Trigonal IrCo3GeSi3 from first principles

The starting structure is that of CoSi (P2_13), with 1/4 of the Co replaced by Ir and 1/4 of the Si replaced by Ge in one ordered arrangement.

VASP relaxed the cell in PBE, with PBE PAW potentials (Si, Co, Ge_d, Ir), a 500 eV cutoff, Gaussian smearing of 0.02 eV. A copy was also relaxed with the machine-learned potential PET-OMat-S, r2SCAN (VASP) and PW91 (GPAW).

Computing times, on virtual CPUs of a shared server
Method | k-points | One run
PBE (VASP) | 6×6×6 | not given
PW91 (GPAW) | 6×6×6 | 3.4 min on 2 CPUs
r2SCAN (VASP) | 6×6×6 | not given
PET-OMat-S | n/a | under 1 s on 1 CPU
One run is the wall time to compute the 8-atom cell from scratch, at fixed geometry with those k-points, plus any analysis of its bands, orbitals and charges, which differs between methods.

The properties listed below are for a state with no moment on Co.

The crystal is trigonal (R3). Its primitive cell in extended XYZ format, in Å:
8
Lattice="3.2224 1.8604 2.666 -3.2224 1.8604 2.666 0 -3.7209 2.666" pbc="T T T"
Si -0.957 -1.26 4.858
Si -0.612 1.459 4.858
Si 1.57 -0.199 4.858
Co 0.913 1.31 3.083
Co 0.678 -1.446 3.083
Co -1.591 0.136 3.083
Ge 0 0 1.336
Ir 0 0 6.832

Property | PBE | PET-OMat-S | r2SCAN | PW91
Formation energy (eV/atom) | −0.480 | −0.483 | n/a | −0.435
Volume per atom (Å³) | 11.99 | 12.01 | 11.66 | 12.06
Bulk modulus (GPa) | 209 | 201 | n/a | n/a
Highest TO phonon at Γ (cm⁻¹) | 391 | 393 | n/a | n/a

It has no band gap in PBE.

At 0 K, PBE finds no imaginary vibration at the zone centre.